Relaxed structures: CaMg2PBi

One point defect at a time was put into CaMg2PBi: Bi-on-P antisite; Mg-on-Ca antisite; Bi vacancy. The perfect cell has 45 atoms. Its lattice was held, and the atoms relaxed.

A neutral Bi-on-P antisite in CaMg2PBi (P3m1), 45-atom cell, relaxed in r2SCAN:
{"group": "R3m", "cell": {"a": 13.461, "c": 22.029}, "sites": [["Bi", "3a", 0, 0, 0.1497], ["Bi", "9b", 0.2186, 0.1093, 0.6445], ["Bi", "9b", 0.2201, 0.4402, 0.6421], ["Bi", "9b", 0.2219, 0.1109, 0.3091], ["Ca", "9b", 0.0996, 0.5498, 0.8917], ["Ca", "9b", 0.1104, 0.2207, 0.5551], ["Ca", "9b", 0.1106, 0.2211, 0.8909], ["Mg", "3a", 0, 0, 0.0195], ["Mg", "3a", 0, 0, 0.3586], ["Mg", "3a", 0, 0, 0.6962], ["Mg", "9b", 0.215, 0.43, 0.7774], ["Mg", "9b", 0.2216, 0.1108, 0.4444], ["Mg", "9b", 0.222, 0.4439, 0.4472], ["Mg", "18c", 0.0007, 0.3319, 0.3595], ["P", "3a", 0, 0, 0.4771], ["P", "3a", 0, 0, 0.8134], ["P", "18c", 0.0004, 0.3363, 0.1447]]}

A neutral Bi-on-P antisite in CaMg2PBi (P3m1), 45-atom cell, relaxed in PBEsol:
{"group": "R3m", "cell": {"a": 13.412, "c": 21.757}, "sites": [["Bi", "3a", 0, 0, 0.1516], ["Bi", "9b", 0.2177, 0.1089, 0.6435], ["Bi", "9b", 0.2199, 0.4397, 0.6406], ["Bi", "9b", 0.2215, 0.1107, 0.307], ["Ca", "9b", 0.0977, 0.5488, 0.891], ["Ca", "9b", 0.1101, 0.2202, 0.5544], ["Ca", "9b", 0.1105, 0.2209, 0.8906], ["Mg", "3a", 0, 0, 0.0193], ["Mg", "3a", 0, 0, 0.3582], ["Mg", "3a", 0, 0, 0.6973], ["Mg", "9b", 0.215, 0.43, 0.7779], ["Mg", "9b", 0.2214, 0.1107, 0.4444], ["Mg", "9b", 0.2219, 0.4437, 0.4482], ["Mg", "18c", 0.0006, 0.3315, 0.3595], ["P", "3a", 0, 0, 0.4781], ["P", "3a", 0, 0, 0.8157], ["P", "18c", 0.0008, 0.3365, 0.1461]]}

A neutral Mg-on-Ca antisite in CaMg2PBi (P3m1), 45-atom cell, relaxed in r2SCAN:
{"group": "R3m", "cell": {"a": 13.461, "c": 22.029}, "sites": [["Bi", "9b", 0.1085, 0.217, 0.085], ["Bi", "9b", 0.1104, 0.5552, 0.0877], ["Bi", "9b", 0.1106, 0.2212, 0.7545], ["Ca", "3a", 0, 0, 0.3344], ["Ca", "3a", 0, 0, 0.6672], ["Ca", "18c", 0.0008, 0.3341, 0.3339], ["Mg", "3a", 0, 0, 0.0058], ["Mg", "9b", 0.1093, 0.2185, 0.8924], ["Mg", "9b", 0.1101, 0.2202, 0.223], ["Mg", "9b", 0.1109, 0.2219, 0.5565], ["Mg", "9b", 0.2208, 0.4417, 0.136], ["Mg", "9b", 0.2212, 0.4424, 0.8044], ["Mg", "9b", 0.2216, 0.1108, 0.8052], ["P", "9b", 0.221, 0.1105, 0.9238], ["P", "9b", 0.2216, 0.4433, 0.2545], ["P", "9b", 0.222, 0.444, 0.9225]]}

A neutral Mg-on-Ca antisite in CaMg2PBi (P3m1), 45-atom cell, relaxed in PBEsol:
{"group": "R3m", "cell": {"a": 13.412, "c": 21.757}, "sites": [["Bi", "9b", 0.1081, 0.2162, 0.0834], ["Bi", "9b", 0.1105, 0.5552, 0.0865], ["Bi", "9b", 0.1105, 0.2211, 0.753], ["Ca", "3a", 0, 0, 0.334], ["Ca", "3a", 0, 0, 0.6667], ["Ca", "18c", 0.001, 0.3338, 0.3335], ["Mg", "3a", 0, 0, 0.0018], ["Mg", "9b", 0.1095, 0.2191, 0.8929], ["Mg", "9b", 0.11, 0.2201, 0.2234], ["Mg", "9b", 0.1109, 0.2218, 0.5572], ["Mg", "9b", 0.2204, 0.4408, 0.1359], ["Mg", "9b", 0.2212, 0.4423, 0.8045], ["Mg", "9b", 0.2214, 0.1107, 0.8054], ["P", "9b", 0.2205, 0.1102, 0.9254], ["P", "9b", 0.2216, 0.4431, 0.256], ["P", "9b", 0.222, 0.444, 0.9241]]}

A neutral Bi vacancy in CaMg2PBi (P3m1), 45-atom cell, relaxed in r2SCAN:
{"group": "R3m", "cell": {"a": 13.461, "c": 22.029}, "sites": [["Bi", "3a", 0, 0, 0.5316], ["Bi", "3a", 0, 0, 0.8653], ["Bi", "18c", 0.0019, 0.3253, 0.2], ["Ca", "9b", 0.2182, 0.4364, 0.773], ["Ca", "9b", 0.2207, 0.4414, 0.1131], ["Ca", "9b", 0.2216, 0.4432, 0.4461], ["Mg", "3a", 0, 0, 0.0015], ["Mg", "3a", 0, 0, 0.3474], ["Mg", "3a", 0, 0, 0.6673], ["Mg", "9b", 0.0905, 0.1811, 0.248], ["Mg", "9b", 0.1096, 0.5548, 0.2471], ["Mg", "9b", 0.1105, 0.5553, 0.582], ["Mg", "18c", 0.0027, 0.3301, 0.3338], ["P", "9b", 0.1101, 0.2202, 0.3688], ["P", "9b", 0.1108, 0.2216, 0.0342], ["P", "9b", 0.111, 0.5555, 0.3656]]}

A neutral Bi vacancy in CaMg2PBi (P3m1), 45-atom cell, relaxed in PBEsol:
{"group": "R3m", "cell": {"a": 13.412, "c": 21.757}, "sites": [["Bi", "3a", 0, 0, 0.1964], ["Bi", "3a", 0, 0, 0.53], ["Bi", "18c", 0.0024, 0.3249, 0.8655], ["Ca", "9b", 0.2185, 0.4371, 0.4391], ["Ca", "9b", 0.2204, 0.4408, 0.7791], ["Ca", "9b", 0.2213, 0.4426, 0.1123], ["Mg", "3a", 0, 0, 0.0167], ["Mg", "3a", 0, 0, 0.3346], ["Mg", "3a", 0, 0, 0.6678], ["Mg", "9b", 0.0892, 0.1785, 0.9145], ["Mg", "9b", 0.1095, 0.5547, 0.9136], ["Mg", "9b", 0.1105, 0.5553, 0.2483], ["Mg", "18c", 0.0027, 0.3303, 0.001], ["P", "9b", 0.1101, 0.2202, 0.0367], ["P", "9b", 0.1105, 0.221, 0.7021], ["P", "9b", 0.111, 0.5555, 0.0336]]}
